Crystal record: In2Sc3P4N (Cm)

This crystal was modelled from Y2Sc3N5 (C2/m; itself made from ScN by substitution) by replacing Y by In, then replacing 80% of the N by P in an ordered pattern.

Method
Structure relaxed by r2SCAN in our DFT code. Also run on that structure: the hybrid HSE06 (our DFT code). Relaxed separately: PBEsol (our DFT code).

Computing times, on virtual CPUs of a shared AMD EPYC server
Method | k-points | One run
r2SCAN (our DFT code) | 10×10×10 | 4.2 min on 2 CPUs
r2SCAN (VASP) | 10×10×10 | not given
PBEsol (our DFT code) | 10×10×10 | 4.6 min on 1 CPU
r2SCAN+D3(BJ) (our DFT code) | 10×10×10 | 2.2 min on 2 CPUs
HSE12s (our DFT code) | 10×10×10 | 2.3 min on 16 CPUs
HSE06 (our DFT code) | 10×10×10 | 2.6 min on 16 CPUs
One run is the wall time to compute the 10-atom cell from scratch, at fixed geometry with those k-points, plus any analysis of its bands, orbitals and charges, which differs between methods.

A machine-learned potential finds that this structure, once disturbed, distorts and gains at least 48 meV per atom. The formation energy's elemental references include orthorhombic P. HSE06 tends to make a metal's bands too wide and its moments too large, so a GGA is often nearer to measurement. The density of states is a broadened average over interpolated bands, and can be 20% or more from the value at the Fermi level itself.

Structure
The crystal is monoclinic (Cm). Its primitive cell in POSCAR format:
In2Sc3P4N
1.0
0 -3.584 0
-6.1568 1.792 -0.225
-1.9653 1.792 -8.6276
P N Sc In
4 1 3 2
Direct
0.5963 0.7783 0.4144
0.1816 0.5989 0.7642
0.9846 0.0045 0.9647
0.8034 0.3996 0.2073
0.3692 0.1792 0.5592
0.222 0.0979 0.3461
0.9794 0.4468 0.5121
0.8058 0.9359 0.6757
0.4281 0.7267 0.1294
0.6296 0.3323 0.9269

Stability
At 0 K, the machine-learned potential PET-OMAD-S finds no imaginary vibration in a supercell of 40 atoms.

Properties
Property | r2SCAN | HSE06 | PBEsol
Formation energy (eV/atom) | −0.941 | n/a | −0.815
Volume per atom (Å³) | 18.88 | n/a | 18.29
Density of states within 0.4 eV of E_F (states/eV per atom) | 0.16 | 0.12 | 0.23

It has no band gap in r2SCAN, and the states at the Fermi level are mainly P p and Sc d. It has none in HSE12s or HSE06 either.